ScPt5Sn2 (I4/mmm)

This crystal was derived from ScPd5In2 (I4/mmm) by replacing Pd by Pt, then replacing In by Sn.

Structure relaxed by r2SCAN in the program VASP. Relaxed separately: the machine-learned potential PET-OMAD-S.

Computing times, on virtual CPUs of a shared Intel Xeon server
Method | k-points | One run
r2SCAN (VASP) | 10×10×10 | not given
r2SCAN (GPAW) | 10×10×10 | 22 min on 8 CPUs
SCAN+rVV10 (VASP) | 10×10×10 | not given
PET-OMAD-S | n/a | under 1 s on 1 CPU
One run is the wall time to compute the 8-atom cell from scratch, at fixed geometry with those k-points, plus any analysis of its bands, orbitals and charges, which differs between methods.

The density of states is a broadened average over interpolated bands, and can be 20% or more from the value at the Fermi level itself.

The crystal is tetragonal (I4/mmm). Its primitive cell in extended XYZ format, in Å:
8
Lattice="0 -4.2339 0 -4.2339 0 0 2.117 -2.117 -7.6194" pbc="T T T"
Sc 0 0 0
Pt -2.117 -2.117 0
Pt -2.117 -4.234 -5.716
Pt 0 -2.117 -1.903
Pt 0 -2.117 -5.716
Pt -2.117 -4.234 -1.903
Sn -2.117 -2.117 -3.709
Sn 0 -4.234 -3.911

Method | Formation energy (eV/atom) | Volume per atom (Å³) | Bulk modulus (GPa) | Density of states at E_F (states/eV per atom)
r2SCAN | −0.587 | 17.07 | n/a | 0.41
PET-OMAD-S | −0.590 | 16.77 | 163 | n/a

It has no band gap in r2SCAN.

At 0 K, PET-OMAD-S finds no imaginary vibration in a supercell of 32 atoms.